Relaxed structures: MgY2F8

Films of MgY2F8 with (001) faces were cut to different thicknesses. Each has the bulk's composition, and bare surfaces. Indices refer to the conventional cell of the ordered crystal (C2/m). The in-plane lattice was held at the bulk's, and all atoms relaxed.

MgY2F8 (C2/m), relaxed in HSE06:
{"group": "C2/m", "cell": {"a": 9.394, "b": 7.022, "c": 4.593, "beta": 108.63}, "sites": [["F", "4i", 0.0788, 0.5, 0.7949], ["F", "4i", 0.1356, 0, 0.7698], ["F", "8j", 0.1429, 0.1908, 0.2701], ["Mg", "2a", 0, 0, 0], ["Y", "4i", 0.1763, 0.5, 0.3814]]}

MgY2F8 (C2/m), relaxed in PBEsol:
{"group": "C2/m", "cell": {"a": 9.375, "b": 6.995, "c": 4.553, "beta": 108.71}, "sites": [["F", "4i", 0.0797, 0.5, 0.798], ["F", "4i", 0.1346, 0, 0.7639], ["F", "8j", 0.1441, 0.1913, 0.2675], ["Mg", "2a", 0, 0, 0], ["Y", "4i", 0.1759, 0.5, 0.3821]]}

The (001) surface of MgY2F8 (C2/m), 4.3 Å film, relaxed in HSE06:
11
Lattice="5.8627 0.0058 0 -1.664 5.6216 0 0 0 16.2965" pbc="T T F"
F 5.653 0.162 6.599
F 1.189 3.493 6.881
F 2.813 0.656 7.466
F 4.371 2.744 7.466
Y -0.427 4.698 7.716
Mg 4.69 0.881 8.148
Y 2.28 2.679 8.581
F 0.704 1.099 8.831
F 3.345 4.639 8.831
F 0.664 3.885 9.416
F 3.727 1.6 9.698

The (001) surface of MgY2F8 (C2/m), 4.3 Å film, relaxed in PBEsol:
11
Lattice="5.8488 -0.0003 0 -1.6659 5.6065 0 0 0 16.2965" pbc="T T F"
F 5.648 0.15 6.602
F 1.177 3.485 6.877
F 2.799 0.655 7.453
F 4.352 2.737 7.453
Y -0.43 4.684 7.73
Mg 4.678 0.873 8.148
Y 2.271 2.669 8.566
F 0.708 1.092 8.843
F 3.338 4.616 8.843
F 0.664 3.868 9.42
F 3.708 1.597 9.695

The (001) surface of MgY2F8 (C2/m), 4.3 Å film, relaxed in r2SCAN:
11
Lattice="5.8648 0.0001 0 -1.6701 5.622 0 0 0 16.2965" pbc="T T F"
F 5.648 0.162 6.597
F 1.192 3.486 6.878
F 2.816 0.653 7.464
F 4.371 2.737 7.464
Y -0.432 4.698 7.712
Mg 4.691 0.876 8.148
Y 2.279 2.676 8.585
F 0.701 1.099 8.833
F 3.341 4.637 8.833
F 0.655 3.887 9.418
F 3.734 1.59 9.699

The (001) surface of MgY2F8 (C2/m), 8.6 Å film, relaxed in HSE06:
22
Lattice="5.8627 0.0058 0 -1.664 5.6216 0 0 0 20.6094" pbc="T T F"
F 3.237 0.148 6.663
F 4.979 2.482 6.663
F -1.557 5.542 6.698
Y 0.098 4.307 6.988
F 1.741 3.081 7.577
Mg 4.687 0.883 7.763
F 3.546 1.734 9.028
F 0.022 4.364 9.136
F 0.43 1.324 9.219
F 3.052 4.838 9.219
Y 1.964 2.915 9.751
Y -1.284 5.338 10.858
F 1.915 1.307 11.39
F 3.491 3.42 11.39
F 0.659 3.888 11.474
F 4.661 0.902 11.581
Mg 3.521 1.753 12.847
F -1.06 5.171 13.033
Y 0.582 3.946 13.621
F 3.228 0.154 13.946
F 4.97 2.489 13.946
F 2.238 2.71 13.911

The (001) surface of MgY2F8 (C2/m), 8.6 Å film, relaxed in PBEsol:
22
Lattice="5.8488 -0.0003 0 -1.6659 5.6065 0 0 0 20.6094" pbc="T T F"
F 3.238 0.139 6.675
F 4.972 2.463 6.675
F -1.55 5.52 6.71
Y 0.101 4.288 7.004
F 1.745 3.062 7.589
Mg 4.686 0.867 7.792
F 3.533 1.728 9.053
F 0.023 4.347 9.143
F 0.428 1.317 9.222
F 3.043 4.821 9.222
Y 1.951 2.908 9.754
Y -1.28 5.319 10.855
F 1.908 1.304 11.388
F 3.476 3.406 11.388
F 0.648 3.88 11.466
F 4.652 0.892 11.557
Mg 3.499 1.753 12.817
F -1.074 5.165 13.021
Y 0.569 3.939 13.606
F 3.213 0.157 13.935
F 4.947 2.481 13.935
F 2.22 2.707 13.899

The (001) surface of MgY2F8 (C2/m), 8.6 Å film, relaxed in r2SCAN:
22
Lattice="5.8648 0.0001 0 -1.6701 5.622 0 0 0 20.6094" pbc="T T F"
F 3.243 0.158 6.709
F 4.967 2.468 6.709
F -1.567 5.545 6.716
Y 0.095 4.305 6.987
F 1.747 3.073 7.57
Mg 4.699 0.87 7.814
F 3.545 1.731 9.065
F 0.023 4.359 9.139
F 0.426 1.319 9.213
F 3.052 4.838 9.213
Y 1.951 2.92 9.749
Y -1.278 5.33 10.861
F 1.916 1.309 11.396
F 3.486 3.412 11.396
F 4.662 0.897 11.545
F 0.65 3.891 11.47
Mg 3.509 1.758 12.796
F -1.074 5.177 13.04
Y 0.578 3.944 13.623
F 3.241 0.16 13.9
F 4.964 2.47 13.9
F 2.24 2.705 13.893

The (001) surface of MgY2F8 (C2/m), 12.9 Å film, relaxed in HSE06:
33
Lattice="5.8627 0.0058 0 -1.664 5.6216 0 0 0 24.9223" pbc="T T F"
F 3.249 0.139 6.686
F 4.991 2.473 6.686
F -1.555 5.54 6.661
Y 0.095 4.309 6.964
F 1.741 3.081 7.545
Mg 4.715 0.862 7.795
F 3.533 1.744 9.01
F 0.082 4.319 9.14
F 0.482 1.267 9.185
F 3.121 4.805 9.185
Y 1.938 2.934 9.714
Y -1.148 5.236 10.872
F 1.987 1.241 11.273
F 3.575 3.369 11.273
F 4.773 0.819 11.423
F 0.608 3.926 11.622
Mg 3.517 1.756 12.461
F -1.1 5.201 13.3
F 2.261 2.693 13.499
F 3.46 0.142 13.649
F 5.048 2.271 13.649
Y 0.656 3.891 14.05
Y 5.096 0.578 15.209
F 0.69 2.239 15.737
F 2.249 4.328 15.737
F -0.574 4.808 15.782
F 3.501 1.768 15.912
Mg 2.319 2.65 17.127
F 5.294 0.43 17.377
Y -0.587 4.818 17.958
F 2.044 1.039 18.236
F 3.785 3.373 18.236
F 1.063 3.587 18.262

The (001) surface of MgY2F8 (C2/m), 12.9 Å film, relaxed in PBEsol:
33
Lattice="5.8488 -0.0003 0 -1.6659 5.6065 0 0 0 24.9223" pbc="T T F"
F 3.245 0.133 6.715
F 4.979 2.458 6.715
F -1.553 5.522 6.685
Y 0.092 4.295 7.001
F 1.738 3.067 7.58
Mg 4.71 0.849 7.838
F 3.517 1.74 9.05
F 0.482 1.258 9.204
F 0.077 4.306 9.167
F 3.114 4.786 9.204
Y 1.923 2.929 9.739
Y -1.15 5.221 10.884
F 1.971 1.238 11.288
F 3.557 3.364 11.288
F 4.76 0.812 11.411
F 0.606 3.911 11.636
Mg 3.507 1.747 12.461
F -1.107 5.189 13.286
F 2.254 2.682 13.512
F 3.457 0.13 13.635
F 5.043 2.255 13.635
Y 0.649 3.879 14.038
Y 5.091 0.565 15.183
F 0.683 2.236 15.718
F 2.235 4.314 15.718
F -0.578 4.794 15.755
F 3.497 1.754 15.873
Mg 2.304 2.644 17.084
F 5.276 0.427 17.342
Y -0.592 4.805 17.921
F 2.035 1.036 18.207
F 3.769 3.361 18.207
F 1.053 3.578 18.237

The (001) surface of MgY2F8 (C2/m), 12.9 Å film, relaxed in r2SCAN:
33
Lattice="5.8648 0.0001 0 -1.6701 5.622 0 0 0 24.9223" pbc="T T F"
F 3.248 0.153 6.746
F 4.973 2.465 6.746
F -1.572 5.549 6.695
Y 0.084 4.313 6.985
F 1.738 3.079 7.564
Mg 4.718 0.856 7.855
F 3.528 1.743 9.061
F 0.474 1.268 9.198
F 0.071 4.323 9.163
F 3.114 4.807 9.198
Y 1.923 2.941 9.739
Y -1.157 5.239 10.886
F 1.979 1.242 11.297
F 3.568 3.372 11.297
F 4.763 0.822 11.407
F 0.615 3.917 11.634
Mg 3.517 1.752 12.461
F -1.116 5.209 13.288
F 2.271 2.682 13.515
F 3.466 0.132 13.625
F 5.055 2.262 13.625
Y 0.656 3.887 14.037
Y 5.111 0.563 15.183
F 0.695 2.236 15.724
F 2.249 4.319 15.724
F -0.572 4.803 15.759
F 3.506 1.76 15.862
Mg 2.315 2.648 17.068
F 5.295 0.425 17.358
Y -0.585 4.813 17.937
F 2.061 1.039 18.176
F 3.786 3.351 18.176
F 1.071 3.577 18.228
